Relaxed structures: C2Si

The amount of Ga in C2Si was varied, by putting it in place of one C atom (site 4 of 4) in cells of 54, 24 and 6 atoms. In each cell the atoms and the lattice relaxed.

C2Si (P3m1), relaxed in LDA (ABINIT):
{"group": "P3m1", "cell": {"a": 2.901, "c": 7.132}, "sites": [["C", "1a", 0, 0, 0.3542], ["C", "1b", "1/3", "2/3", 0.9978], ["C", "1c", "2/3", "1/3", 0.4268], ["C", "1c", "2/3", "1/3", 0.6409], ["Si", "1a", 0, 0, 0.0919], ["Si", "1b", "1/3", "2/3", 0.7384]]}

Ga substituting for C (site 4 of 4) in C2Si (P3m1), 2.78% Ga, relaxed in r2SCAN (our DFT code):
{"group": "R3m", "cell": {"a": 8.862, "c": 21.783}, "sites": [["C", "3a", 0, 0, 0.2317], ["C", "3a", 0, 0, 0.3022], ["C", "3a", 0, 0, 0.6535], ["C", "3a", 0, 0, 0.8957], ["C", "3a", 0, 0, 0.9665], ["C", "9b", 0.1042, 0.5521, 0.3306], ["C", "9b", 0.1093, 0.2185, 0.9924], ["C", "9b", 0.1098, 0.5549, 0.9931], ["C", "9b", 0.22, 0.11, 0.1132], ["C", "9b", 0.2202, 0.4404, 0.1069], ["C", "9b", 0.2218, 0.4436, 0.4455], ["C", "18c", 0, 0.3336, 0.9683], ["C", "18c", 0.0009, 0.3371, 0.564], ["Ga", "3a", 0, 0, 0.5694], ["Si", "9b", 0.1083, 0.5541, 0.4161], ["Si", "9b", 0.109, 0.218, 0.0792], ["Si", "9b", 0.1095, 0.5548, 0.0796], ["Si", "9b", 0.2087, 0.4174, 0.1915], ["Si", "9b", 0.2206, 0.1103, 0.1994], ["Si", "9b", 0.222, 0.444, 0.5317]]}

Ga substituting for C (site 4 of 4) in C2Si (P3m1), 2.78% Ga, relaxed in PBEsol (GPAW):
{"group": "R3m", "cell": {"a": 8.837, "c": 21.853}, "sites": [["C", "3a", 0, 0, 0.0108], ["C", "3a", 0, 0, 0.3641], ["C", "3a", 0, 0, 0.4339], ["C", "3a", 0, 0, 0.7003], ["C", "3a", 0, 0, 0.7704], ["C", "9b", 0.1072, 0.5536, 0.8935], ["C", "9b", 0.11, 0.2199, 0.553], ["C", "9b", 0.1102, 0.5551, 0.5543], ["C", "9b", 0.2179, 0.1089, 0.6749], ["C", "9b", 0.2186, 0.4372, 0.6698], ["C", "9b", 0.2213, 0.4426, 0.0074], ["C", "18c", 0, 0.3328, 0.0315], ["C", "18c", 0.0034, 0.3345, 0.4352], ["Ga", "3a", 0, 0, 0.0968], ["Si", "9b", 0.0802, 0.5401, 0.8095], ["Si", "9b", 0.1102, 0.2204, 0.4672], ["Si", "9b", 0.1105, 0.5553, 0.4685], ["Si", "9b", 0.2173, 0.1086, 0.588], ["Si", "9b", 0.2207, 0.4415, 0.5842], ["Si", "9b", 0.2212, 0.4424, 0.921]]}

Ga substituting for C (site 4 of 4) in C2Si (P3m1), 6.25% Ga, relaxed in PBEsol (GPAW):
{"group": "P3m1", "cell": {"a": 5.887, "c": 7.5}, "sites": [["C", "1a", 0, 0, 0.375], ["C", "1b", "1/3", "2/3", 0.9813], ["C", "1c", "2/3", "1/3", 0.3607], ["C", "3d", 0.0058, 0.5029, 0.6309], ["C", "3d", 0.1711, 0.3421, 0.3428], ["C", "3d", 0.3375, 0.1688, 0.0142], ["C", "3d", 0.5014, 0.0027, 0.4259], ["Ga", "1a", 0, 0, 0.6277], ["Si", "1b", "1/3", "2/3", 0.7312], ["Si", "1c", "2/3", "1/3", 0.1108], ["Si", "3d", 0.1704, 0.3409, 0.0897], ["Si", "3d", 0.3924, 0.1962, 0.7675]]}

Ga substituting for C (site 4 of 4) in C2Si (P3m1), 25% Ga, relaxed in r2SCAN (our DFT code):
6
Lattice="2.7951 0 0 -1.3976 2.4206 0 0 0 9.7575" pbc="T T T"
C 0 0 0.417
Si 1.398 0.807 1.123
C 1.398 0.807 3.04
C 0 1.614 3.491
Ga 0 1.614 5.589
Si 0 0 8.294

Ga substituting for C (site 4 of 4) in C2Si (P3m1), 25% Ga, relaxed in PBEsol (GPAW):
6
Lattice="2.7927 0 0 -1.3964 2.4186 0 0 0 9.6178" pbc="T T T"
C 0 0 0.376
Si 1.396 0.806 1.098
C 1.396 0.806 3.032
C 0 1.612 3.443
Ga 0 1.612 5.586
Si 0 0 8.106

Ga substituting for C (site 4 of 4) in C2Si (P3m1), 25% Ga, relaxed in LDA (ABINIT):
6
Lattice="2.7691 0 0 -1.3845 2.3981 0 0 0 9.538" pbc="T T T"
C 0 0 0.38
Si 1.385 0.799 1.091
C 1.385 0.799 3.004
C 0 1.599 3.423
Ga 0 1.599 5.515
Si 0 0 8.048
